Relaxed structures: CaO

Hydrostatic pressure was applied to CaO. The atoms and the lattice relaxed at each pressure.

CaO (Fm-3m), at 3 GPa, relaxed in r2SCAN (VASP):
{"group": "Fm-3m", "cell": {"a": 4.77}, "sites": [["Ca", "4a", 0, 0, 0], ["O", "4b", 0, 0, 0.5]]}

CaO (Fm-3m), at 3 GPa, relaxed in PBE+D3 (ABINIT) (doubtful):
{"group": "Fm-3m", "cell": {"a": 4.764}, "sites": [["Ca", "4a", 0, 0, 0], ["O", "4b", 0, 0, 0.5]]}

CaO (Fm-3m), at 3 GPa, relaxed in TPSS (VASP):
{"group": "Fm-3m", "cell": {"a": 4.779}, "sites": [["Ca", "4a", 0, 0, 0], ["O", "4b", 0, 0, 0.5]]}

CaO (Fm-3m), at 3 GPa, relaxed in PBE+D3(BJ) (SIESTA):
{"group": "Fm-3m", "cell": {"a": 4.755}, "sites": [["Ca", "4a", 0, 0, 0], ["O", "4b", 0, 0, 0.5]]}

CaO (Fm-3m), at 6 GPa, relaxed in r2SCAN (VASP):
{"group": "Fm-3m", "cell": {"a": 4.736}, "sites": [["Ca", "4a", 0, 0, 0], ["O", "4b", 0, 0, 0.5]]}

CaO (Fm-3m), at 6 GPa, relaxed in PBE+D3 (ABINIT) (doubtful):
{"group": "Fm-3m", "cell": {"a": 4.726}, "sites": [["Ca", "4a", 0, 0, 0], ["O", "4b", 0, 0, 0.5]]}

CaO (Fm-3m), at 6 GPa, relaxed in TPSS (VASP):
{"group": "Fm-3m", "cell": {"a": 4.743}, "sites": [["Ca", "4a", 0, 0, 0], ["O", "4b", 0, 0, 0.5]]}

CaO (Fm-3m), at 6 GPa, relaxed in PBE+D3(BJ) (SIESTA):
{"group": "Fm-3m", "cell": {"a": 4.72}, "sites": [["Ca", "4a", 0, 0, 0], ["O", "4b", 0, 0, 0.5]]}

CaO (Fm-3m), at 9 GPa, relaxed in r2SCAN (VASP):
{"group": "Fm-3m", "cell": {"a": 4.704}, "sites": [["Ca", "4a", 0, 0, 0], ["O", "4b", 0, 0, 0.5]]}

CaO (Fm-3m), at 9 GPa, relaxed in PBE+D3 (ABINIT) (doubtful):
{"group": "Fm-3m", "cell": {"a": 4.691}, "sites": [["Ca", "4a", 0, 0, 0], ["O", "4b", 0, 0, 0.5]]}

CaO (Fm-3m), at 9 GPa, relaxed in TPSS (VASP):
{"group": "Fm-3m", "cell": {"a": 4.71}, "sites": [["Ca", "4a", 0, 0, 0], ["O", "4b", 0, 0, 0.5]]}

CaO (Fm-3m), at 9 GPa, relaxed in PBE+D3(BJ) (SIESTA):
{"group": "Fm-3m", "cell": {"a": 4.689}, "sites": [["Ca", "4a", 0, 0, 0], ["O", "4b", 0, 0, 0.5]]}
